Relaxed structures: NiAl

The outermost plane of Al on both faces of a (110) film of NiAl was replaced by Ti, Ga or Pt. The film has 8 atoms in its cell. They relaxed, at the in-plane lattice that an earlier step gave it.

A (110) film of NiAl, about 8 Å thick, with Ti for the outermost Al, relaxed in PBEsol (VASP):
8
Lattice="2.8628 0 0 0 4.0485 0 0 0 19.2121" pbc="T T F"
Ti 0 2.024 6.376
Ni 1.431 0 6.695
Ni 1.431 2.024 8.45
Al 0 0 8.645
Al 0 2.024 10.567
Ni 1.431 0 10.762
Ni 1.431 2.024 12.517
Ti 0 0 12.836

A (110) film of NiAl, about 8 Å thick, with Pt for the outermost Al, relaxed in PBEsol (VASP):
8
Lattice="2.8628 0 0 0 4.0485 0 0 0 19.2121" pbc="T T F"
Ni 1.431 0 6.395
Pt 0 2.024 6.658
Al 0 0 8.367
Ni 1.431 2.024 8.858
Ni 1.431 0 10.354
Al 0 2.024 10.845
Pt 0 0 12.554
Ni 1.431 2.024 12.818
